NaLuBi2O6 (R3)

NaLuBi2O6 was derived from NaScBi2O6 (R3) by replacing Sc by Lu.

r2SCAN: meta-GGA DFT (our DFT code), gave the structure
HSE06: hybrid DFT (VASP), relaxed for itself
PBEsol: plane-wave DFT (our DFT code), relaxed for itself
SevenNet-0: machine-learned potential, relaxed for itself

Computing times, on virtual CPUs of a shared AMD EPYC server
Method | k-points | One run
r2SCAN (our DFT code) | 5×5×5 | 52 s on 1 CPU
PBEsol (our DFT code) | 5×5×5 | 30 s on 1 CPU
r2SCAN+D3(BJ)-ATM (our DFT code) | 5×5×5 | 28 s on 1 CPU
DD-RSH-CAM (our DFT code) | 3×3×3 | 68 s on 1 CPU
HSE06 (VASP) | 3×3×3 | not given
SevenNet-0 | n/a | under 1 s on 1 CPU
One run is the wall time to compute the 10-atom cell from scratch, at fixed geometry with those k-points, plus any analysis of its bands, orbitals and charges, which differs between methods. One run of DD-RSH-CAM (our DFT code) leaves out the run for its permittivity. Semilocal runs correct the energies, forces and stresses of HSE06 (VASP) for a coarse k-mesh, and a single run's time leaves them out.

Spin-orbit coupling is left out of the properties listed below, though the crystal holds Bi. The HSE06 k-mesh is coarse, which can put its gap about 0.05 eV off.

The crystal is trigonal (R3). Its primitive cell in extended XYZ format, in Å:
10
Lattice="-2.8594 1.6509 -5.176 2.8594 1.6509 -5.176 0 -3.3018 -5.176" pbc="T T T"
O 0.82 1.835 -8.399
O -1.999 -0.207 -8.399
O 1.179 -1.627 -8.399
O -1.046 -1.328 -6.021
O 1.673 -0.242 -6.021
O -0.627 1.57 -6.021
Na 0 0 -15.521
Lu 0 0 -7.546
Bi 0 0 -12.192
Bi 0 0 -4.261

Na has 6 O at 2.39 to 2.57 Å; Lu has 6 O at 2.18 to 2.28 Å; Bi has 6 O at 2.09 to 2.44 Å.

Property | r2SCAN | HSE06 | PBEsol | SevenNet-0
Band gap (eV) | 1.12 | 1.86 | 0.76 | n/a
Formation energy (eV/atom) | −1.884 | −1.751 | −1.786 | −1.812
Volume per atom (Å³) | 14.66 | 14.72 | 14.63 | 15.13
Bulk modulus (GPa) | n/a | n/a | 102 | 82
Harmonic-mean electron mass (m_e) | 0.520 | 0.446 | 0.543 | n/a
Harmonic-mean hole mass (m_e) | 1.62 | 1.20 | 1.60 | n/a
Shear modulus (GPa) | n/a | n/a | 45 | 36
Debye temperature from elasticity (K) | n/a | n/a | 321 | 290

In r2SCAN the gap is nearly direct; the valence edge is mainly O p; the conduction edge is mainly O p and Bi s.

At 0 K, r2SCAN finds no imaginary vibration at the zone centre.